Computed properties of TaMoAs2 (P63/mmc)

The starting structure is that of MoN (P6_3/mmc), with half of the Mo replaced by Ta and N replaced by As in one ordered arrangement.

Structure relaxed by PBEsol in a DFT program. Relaxed separately: the machine-learned potential PET-OMat-S and r2SCAN.

Computing times, on virtual CPUs of a shared Intel Xeon (Granite Rapids) server
Method | k-points | One run
PBEsol | 12×12×3 | 44 s on 1 CPU
r2SCAN | 12×12×3 | 29 s on 1 CPU
PET-OMat-S | n/a | under 1 s on 1 CPU
One run is the wall time to compute the 8-atom cell from scratch, at fixed geometry with those k-points, plus any analysis of its bands, orbitals and charges, which differs between methods.

The resistivity is only the part that phonons cause in a perfect, ordered crystal, by the Boltzmann equation with harmonic phonons and no thermal expansion. In tests, half of 39 compounds measured 1.2 to 2 times PBEsol's, in part from their defects. A third measured more, carbides often several times as much, and a few somewhat less. Spin-orbit coupling is left out, and can matter with Ta: in tests with Ta, W, Re, Ir and Pt, leaving it out put the resistivity 4 to 36% low. The mean over directions is the inverse of the mean conductivity, and is near a polycrystal's value.

The crystal is hexagonal (P63/mmc). Its primitive cell in POSCAR format:
TaMoAs2
1.0
3.3228 0 0
-1.6614 2.8776 0
0 0 13.6782
As Mo Ta
4 2 2
Direct
0.3333 0.6667 0.3715
0.6667 0.3333 0.6285
0.6667 0.3333 0.8715
0.3333 0.6667 0.1285
0 0 0.25
0 0 0.75
0 0 0.5
0 0 0

Property | Method and value
Formation energy (eV/atom) | PBEsol gives −0.396, PET-OMat-S gives −0.310, r2SCAN gives −0.388
Volume per atom (Å³) | PBEsol gives 16.35, PET-OMat-S gives 16.84, r2SCAN gives 16.70
Resistivity from phonons at 300 K (mean over directions), in μΩ cm | PBEsol gives 24.4
Bulk modulus (GPa) | PBEsol gives 193, PET-OMat-S gives 172, r2SCAN gives 187

It has no band gap in PBEsol, and the states at the Fermi level are mainly Mo d and Ta d.

At 0 K, PBEsol finds no imaginary vibration in a supercell of 144 atoms.